Relaxed structures: In9GaPb2

Biaxial strain was applied to In9GaPb2 in the (010) plane. Positive strain is tensile. Indices refer to the conventional cell of the ordered crystal (Pmmm). On the tetragonal axes of the simpler crystal in which Ga and Pb aren't told apart, (010) is of the type {100}. The atoms and the rest of the lattice relaxed, so that the only stress is the imposed one.

In9GaPb2 (P4/mmm), relaxed in PBEsol (VASP):
{"group": "P4/mmm", "cell": {"a": 5.029, "c": 12.314}, "sites": [["Ga", "1b", 0, 0, 0.5], ["In", "1d", 0.5, 0.5, 0.5], ["In", "2f", 0, 0.5, 0], ["In", "2h", 0.5, 0.5, 0.1704], ["In", "4i", 0, 0.5, 0.3459], ["Pb", "2g", 0, 0, 0.1742]]}

In9GaPb2 (P4/mmm), relaxed in BEEF-vdW (VASP):
{"group": "P4/mmm", "cell": {"a": 5.209, "c": 12.823}, "sites": [["Ga", "1b", 0, 0, 0.5], ["In", "1d", 0.5, 0.5, 0.5], ["In", "2f", 0, 0.5, 0], ["In", "2h", 0.5, 0.5, 0.1704], ["In", "4i", 0, 0.5, 0.3451], ["Pb", "2g", 0, 0, 0.1739]]}

In9GaPb2 (P4/mmm), +0.5% biaxial strain in the (010) plane, relaxed in r2SCAN (VASP) (doubtful: the k-mesh, or the interpolation on it, may be too coarse):
{"group": "Pmmm", "cell": {"a": 5.055, "b": 5.107, "c": 12.529}, "sites": [["Ga", "1d", 0.5, 0, 0.5], ["In", "1a", 0, 0, 0], ["In", "1f", 0.5, 0.5, 0], ["In", "1g", 0, 0.5, 0.5], ["In", "2q", 0, 0, 0.3476], ["In", "2r", 0, 0.5, 0.1704], ["In", "2t", 0.5, 0.5, 0.3458], ["Pb", "2s", 0.5, 0, 0.1745]]}

In9GaPb2 (P4/mmm), +0.5% biaxial strain in the (010) plane, relaxed in PBEsol (VASP):
{"group": "Pmmm", "cell": {"a": 5.01, "b": 5.054, "c": 12.378}, "sites": [["Ga", "1d", 0.5, 0, 0.5], ["In", "1a", 0, 0, 0], ["In", "1f", 0.5, 0.5, 0], ["In", "1g", 0, 0.5, 0.5], ["In", "2q", 0, 0, 0.3465], ["In", "2r", 0, 0.5, 0.1705], ["In", "2t", 0.5, 0.5, 0.3454], ["Pb", "2s", 0.5, 0, 0.1742]]}

In9GaPb2 (P4/mmm), +0.5% biaxial strain in the (010) plane, relaxed in BEEF-vdW (VASP):
{"group": "Pmmm", "cell": {"a": 5.195, "b": 5.235, "c": 12.887}, "sites": [["Ga", "1d", 0.5, 0, 0.5], ["In", "1a", 0, 0, 0], ["In", "1f", 0.5, 0.5, 0], ["In", "1g", 0, 0.5, 0.5], ["In", "2q", 0, 0, 0.3454], ["In", "2r", 0, 0.5, 0.1704], ["In", "2t", 0.5, 0.5, 0.3447], ["Pb", "2s", 0.5, 0, 0.174]]}

In9GaPb2 (P4/mmm), +1% biaxial strain in the (010) plane, relaxed in r2SCAN (VASP) (doubtful: the k-mesh, or the interpolation on it, may be too coarse):
{"group": "Pmmm", "cell": {"a": 5.02, "b": 5.132, "c": 12.591}, "sites": [["Ga", "1d", 0.5, 0, 0.5], ["In", "1a", 0, 0, 0], ["In", "1f", 0.5, 0.5, 0], ["In", "1g", 0, 0.5, 0.5], ["In", "2q", 0, 0, 0.3486], ["In", "2r", 0, 0.5, 0.171], ["In", "2t", 0.5, 0.5, 0.345], ["Pb", "2s", 0.5, 0, 0.1742]]}

In9GaPb2 (P4/mmm), +1.5% biaxial strain in the (010) plane, relaxed in r2SCAN (VASP) (doubtful):
{"group": "Pmmm", "cell": {"a": 4.98, "b": 5.158, "c": 12.653}, "sites": [["Ga", "1d", 0.5, 0, 0.5], ["In", "1a", 0, 0, 0], ["In", "1f", 0.5, 0.5, 0], ["In", "1g", 0, 0.5, 0.5], ["In", "2q", 0, 0, 0.3496], ["In", "2r", 0, 0.5, 0.1709], ["In", "2t", 0.5, 0.5, 0.3443], ["Pb", "2s", 0.5, 0, 0.1743]]}

In9GaPb2 (P4/mmm), +1.5% biaxial strain in the (010) plane, relaxed in PBEsol (VASP):
{"group": "Pmmm", "cell": {"a": 4.956, "b": 5.104, "c": 12.502}, "sites": [["Ga", "1d", 0.5, 0, 0.5], ["In", "1a", 0, 0, 0], ["In", "1f", 0.5, 0.5, 0], ["In", "1g", 0, 0.5, 0.5], ["In", "2q", 0, 0, 0.3481], ["In", "2r", 0, 0.5, 0.1712], ["In", "2t", 0.5, 0.5, 0.3444], ["Pb", "2s", 0.5, 0, 0.1741]]}

In9GaPb2 (P4/mmm), +1.5% biaxial strain in the (010) plane, relaxed in BEEF-vdW (VASP):
{"group": "Pmmm", "cell": {"a": 5.159, "b": 5.287, "c": 13.015}, "sites": [["Ga", "1d", 0.5, 0, 0.5], ["In", "1a", 0, 0, 0], ["In", "1f", 0.5, 0.5, 0], ["In", "1g", 0, 0.5, 0.5], ["In", "2q", 0, 0, 0.3465], ["In", "2r", 0, 0.5, 0.1709], ["In", "2t", 0.5, 0.5, 0.344], ["Pb", "2s", 0.5, 0, 0.1742]]}

In9GaPb2 (P4/mmm), +1.5% biaxial strain in the (010) plane, other dimensions held, relaxed in r2SCAN (VASP):
{"group": "Pmmm", "cell": {"a": 5.081, "b": 5.158, "c": 12.653}, "sites": [["Ga", "1d", 0.5, 0, 0.5], ["In", "1a", 0, 0, 0], ["In", "1f", 0.5, 0.5, 0], ["In", "1g", 0, 0.5, 0.5], ["In", "2q", 0, 0, 0.3478], ["In", "2r", 0, 0.5, 0.1705], ["In", "2t", 0.5, 0.5, 0.3453], ["Pb", "2s", 0.5, 0, 0.1743]]}

In9GaPb2 (P4/mmm), +1.5% biaxial strain in the (010) plane, other dimensions held, relaxed in PBEsol (VASP):
{"group": "Pmmm", "cell": {"a": 5.029, "b": 5.104, "c": 12.502}, "sites": [["Ga", "1d", 0.5, 0, 0.5], ["In", "1a", 0, 0, 0], ["In", "1f", 0.5, 0.5, 0], ["In", "1g", 0, 0.5, 0.5], ["In", "2q", 0, 0, 0.3469], ["In", "2r", 0, 0.5, 0.1706], ["In", "2t", 0.5, 0.5, 0.3451], ["Pb", "2s", 0.5, 0, 0.1742]]}

In9GaPb2 (P4/mmm), +1.5% biaxial strain in the (010) plane, other dimensions held, relaxed in BEEF-vdW (VASP):
{"group": "Pmmm", "cell": {"a": 5.209, "b": 5.287, "c": 13.015}, "sites": [["Ga", "1d", 0.5, 0, 0.5], ["In", "1a", 0, 0, 0], ["In", "1f", 0.5, 0.5, 0], ["In", "1g", 0, 0.5, 0.5], ["In", "2q", 0, 0, 0.3458], ["In", "2r", 0, 0.5, 0.1705], ["In", "2t", 0.5, 0.5, 0.3442], ["Pb", "2s", 0.5, 0, 0.1742]]}
